Crystal record: BaSrCu2O4 (P-1)

This crystal was derived from SrCuO2 (Cmcm) by replacing 50% of the Sr by Ba in an ordered pattern.

Structure relaxed by PBEsol in the program VASP. Relaxed separately: the machine-learned potential MACE-MPA-0.

Computing times, on virtual CPUs of a shared Intel Xeon server
Method | k-points | One run
PBEsol (VASP) | 6×6×4 | 3.5 min on 12 CPUs
r2SCAN (VASP) | 6×6×4 | 8.8 min on 12 CPUs
MS-PBEl (VASP) | 6×6×4 | 11 min on 12 CPUs
MACE-MPA-0 | n/a | under 1 s on 1 CPU
One run is the wall time to compute the 16-atom cell from scratch, at fixed geometry with those k-points, plus any analysis of its bands, orbitals and charges, which differs between methods.

The crystal is triclinic, P-1 (No. 2), with a = 5.467 Å, b = 5.475 Å, c = 8.318 Å, α = 99.1°, β = 99.1°, γ = 92.9°. Its sites are O 2i (0.040, 0.787, 0.647), 2i (0.534, 0.287, 0.639), 2i (0.638, 0.387, 0.105), 2i (0.164, 0.916, 0.109); Cu 2i (0.899, 0.151, 0.122), 2i (0.412, 0.661, 0.127); Ba 2i (0.041, 0.294, 0.670); Sr 2i (0.457, 0.210, 0.332).

Formation energy (eV/atom): PBEsol gives −1.770, MACE-MPA-0 gives −1.800
Volume per atom (Å³): PBEsol gives 15.13, MACE-MPA-0 gives 15.93
Bulk modulus (GPa): MACE-MPA-0 gives 84

It has no band gap in PBEsol.

At 0 K, MACE-MPA-0 finds no imaginary vibration in a supercell of 64 atoms. Its PBEsol energy of mixing from SrCuO2 and BaCuO2 in the Cmcm structure is +12 meV/atom.